Computed properties of HgCd6Te7 (I-4m2)

HgCd6Te7 was modelled from HgZn6Te7 (I-4m2; itself made from ZnTe by substitution) by replacing Zn by Cd.

We optimised the atoms and lattice with plane-wave r2SCAN in VASP, keeping the symmetry. We then ran the hybrid HSE06 (VASP) on the result. For comparison we relaxed it with PBEsol (VASP).

Computing times, on virtual CPUs of a shared Intel Xeon server
Method | k-points | One run
r2SCAN (VASP) | 7×7×7 | 8.8 min on 16 CPUs
PBEsol (VASP) | 7×7×7 | 2 min on 16 CPUs
r2SCAN-L (VASP) | 7×7×7 | 13 min on 12 CPUs
HSE06 (VASP) | 4×4×4 | 57 min on 16 CPUs
One run is the wall time to compute the 14-atom cell from scratch, at fixed geometry with those k-points, plus any analysis of its bands, orbitals and charges, which differs between methods.

Spin-orbit coupling is left out of the properties listed below, though the crystal holds Hg and Te.

The crystal is tetragonal (I-4m2). Its primitive cell in extended XYZ format, in Å:
14
Lattice="0 -4.644 0 -4.644 0 0 2.322 -2.322 -22.9567" pbc="T T T"
Cd 0 -4.644 -9.84
Cd -2.322 -2.322 -13.117
Cd 0 -4.644 -16.395
Cd -2.322 -2.322 -19.674
Cd 0 -4.644 -3.283
Cd -2.322 -2.322 -6.562
Te 0 -2.322 -11.478
Te -2.322 -4.644 -14.756
Te 0 -2.322 -18.034
Te -2.322 -4.644 -21.307
Te -2.322 -4.644 -1.649
Te 0 -2.322 -4.923
Te -2.322 -4.644 -8.201
Hg -2.322 -2.322 0

Cd has 4 Te at 2.84 Å; Hg has 4 Te at 2.85 Å.

At 0 K, the machine-learned potential MACE-MPA-0 finds no imaginary vibration in a supercell of 56 atoms.

Property | r2SCAN | HSE06 | PBEsol
Band gap (eV) | 0.84 | 1.21 | 0.39
Formation energy (eV/atom) | −0.510 | n/a | −0.344
Volume per atom (Å³) | 35.36 | n/a | 34.33
Harmonic-mean electron mass (m_e) | 0.073 | n/a | n/a
Harmonic-mean hole mass (m_e) | 0.18 | n/a | n/a

In r2SCAN the gap is direct; the valence edge is mainly Te p; the conduction edge is mainly Cd s and Te s.